Relaxed structures: ZrTaNb6

In ZrTaNb6, a fraction x of the Ta atoms was replaced by V. Every composition used one cell of 16 atoms with 2 of these sites, and the atoms and the lattice relaxed.

Zr2TaVNb12 (Imm2), relaxed in PBEsol:
{"group": "Imm2", "cell": {"a": 6.603, "b": 9.221, "c": 9.31}, "sites": [["Nb", "2a", 0, 0, 0.7487], ["Nb", "2b", 0, 0.5, 0.7471], ["Nb", "4c", 0.2346, 0, 0.4921], ["Nb", "4c", 0.2422, 0.5, 0.4974], ["Nb", "4d", 0, 0.2505, 0.4923], ["Nb", "8e", 0.2497, 0.2467, 0.2455], ["Ta", "2b", 0, 0.5, 0.2418], ["V", "2a", 0, 0, 0.2428], ["Zr", "4d", 0, 0.25, 0.999]]}

ZrVNb6 (Amm2), relaxed in r2SCAN:
{"group": "Amm2", "cell": {"a": 4.558, "b": 6.669, "c": 9.473}, "sites": [["Nb", "2a", 0, 0, 0.5072], ["Nb", "2b", 0.5, 0, 0.2512], ["Nb", "4d", 0, 0.2455, 0.7538], ["Nb", "4e", 0.5, 0.2355, 0.506], ["V", "2b", 0.5, 0, 0.7597], ["Zr", "2a", 0, 0, 0.0003]]}

ZrVNb6 (Amm2), relaxed in PBEsol:
{"group": "Amm2", "cell": {"a": 4.579, "b": 6.576, "c": 9.266}, "sites": [["Nb", "2a", 0, 0, 0.5077], ["Nb", "2b", 0.5, 0, 0.2522], ["Nb", "4d", 0, 0.2458, 0.7541], ["Nb", "4e", 0.5, 0.2388, 0.5058], ["V", "2b", 0.5, 0, 0.757], ["Zr", "2a", 0, 0, 0.0013]]}
